Relaxed structures: Li2MnF5

A uniaxial stress strained Li2MnF5 along [010]. Positive strain is tensile. The atoms and the rest of the lattice relaxed, so that the only stress is the imposed one.

Li2MnF5 (C2/c), spin-polarized, not the ground state, relaxed in PBEsol (Quantum ESPRESSO):
{"group": "C2/c", "cell": {"a": 9.982, "b": 4.959, "c": 7.399, "beta": 112.58}, "sites": [["F", "4e", 0, 0.22, 0.75], ["F", "8f", 0.0849, 0.3091, 0.4544], ["F", "8f", 0.1785, 0.1476, 0.1481], ["Li", "8f", 0.1339, 0.4915, 0.2407], ["Mn", "4a", 0, 0, 0]]}

Li2MnF5 (C2/c), -1% uniaxial strain along [010], spin-polarized, not the ground state, relaxed in PBEsol (Quantum ESPRESSO):
{"group": "C2/c", "cell": {"a": 10.015, "b": 4.909, "c": 7.429, "beta": 112.46}, "sites": [["F", "4e", 0, 0.2195, 0.75], ["F", "8f", 0.0863, 0.3093, 0.4553], ["F", "8f", 0.1776, 0.1506, 0.1475], ["Li", "8f", 0.1357, 0.4929, 0.2458], ["Mn", "4a", 0, 0, 0]]}

Li2MnF5 (C2/c), +1% uniaxial strain along [010], spin-polarized, not the ground state, relaxed in PBEsol (Quantum ESPRESSO):
{"group": "C2/c", "cell": {"a": 9.951, "b": 5.008, "c": 7.372, "beta": 112.69}, "sites": [["F", "4e", 0, 0.2205, 0.75], ["F", "8f", 0.0837, 0.3086, 0.4537], ["F", "8f", 0.1793, 0.1448, 0.1487], ["Li", "8f", 0.1323, 0.4902, 0.2363], ["Mn", "4a", 0, 0, 0]]}

Li2MnF5 (C2/c), +2% uniaxial strain along [010], spin-polarized, not the ground state, relaxed in PBEsol (Quantum ESPRESSO):
{"group": "C2/c", "cell": {"a": 9.921, "b": 5.058, "c": 7.349, "beta": 112.75}, "sites": [["F", "4e", 0, 0.221, 0.75], ["F", "8f", 0.0826, 0.3079, 0.4531], ["F", "8f", 0.18, 0.1424, 0.1492], ["Li", "8f", 0.131, 0.4892, 0.2325], ["Mn", "4a", 0, 0, 0]]}

Li2MnF5 (C2/c), +2% uniaxial strain along [010], other dimensions held, spin-polarized, not the ground state, relaxed in PBEsol (Quantum ESPRESSO):
{"group": "C2/c", "cell": {"a": 9.982, "b": 5.058, "c": 7.399, "beta": 112.58}, "sites": [["F", "4e", 0, 0.221, 0.75], ["F", "8f", 0.0824, 0.307, 0.4531], ["F", "8f", 0.1789, 0.1421, 0.1487], ["Li", "8f", 0.1319, 0.4896, 0.235], ["Mn", "4a", 0, 0, 0]]}
